Crystal record: InGaAlAs3 (P1)

This crystal was derived from InGaAlAs3 (Cm; itself made from AlAs by substitution) by rearranging the Al and In atoms into a pattern of space group P1.

How was it computed?
PBEsol: plane-wave DFT (GPAW), gave the structure
PET-OMAD-S: machine-learned potential, relaxed for itself

Computing times, on virtual CPUs of a shared server
Method | k-points | One run
PBEsol (GPAW) | 3×3×3 | 5.8 min on 8 CPUs
revTPSS (VASP) | 3×3×3 | not given
PET-OMAD-S | n/a | under 1 s on 1 CPU
One run is the wall time to compute the 24-atom cell from scratch, at fixed geometry with those k-points, plus any analysis of its bands, orbitals and charges, which differs between methods.

Where are the atoms?
Triclinic, P1 (No. 1), with a = 7.117 Å, b = 7.118 Å, c = 12.995 Å, α = 100.5°, β = 100.5°, γ = 109.4°
Al (0.334, 0.327, 0.6613), (0.088, 0.581, 0.1696), (0.837, 0.831, 0.6684), (0.172, 0.166, 0.3388)
In (0.590, 0.082, 0.1701), (0.922, 0.415, 0.8372), (0.673, 0.667, 0.3385), (0.418, 0.911, 0.8290)
Ga (0.007, 0.000, 0.0068), (0.756, 0.251, 0.5068), (0.503, 0.496, 0.9995), (0.252, 0.747, 0.4996)
As (0.125, 0.375, 0.5005), (0.878, 0.631, 0.0116), (0.627, 0.885, 0.5119), (0.371, 0.130, 0.0001), (0.306, 0.525, 0.8303), (0.061, 0.795, 0.3340), (0.809, 0.028, 0.8374), (0.541, 0.283, 0.3458), (0.448, 0.690, 0.1606), (0.199, 0.956, 0.6565), (0.981, 0.214, 0.1725), (0.704, 0.461, 0.6637)

What is known of its stability?
At 0 K, PET-OMAD-S finds no imaginary vibration at the zone centre.

What does the calculation predict?
Band gap (eV): PBEsol gives 0.54
Formation energy (eV/atom): PBEsol gives −0.303, PET-OMAD-S gives −0.302
Volume per atom (Å³): PBEsol gives 24.54, PET-OMAD-S gives 24.50
Bulk modulus (GPa): PET-OMAD-S gives 61

In PBEsol the gap is direct in this ordered cell; the valence edge is mainly As p; the conduction edge is mainly As s and Ga s. The tight-binding model GFN1-xTB has no result, as it failed a test of convergence.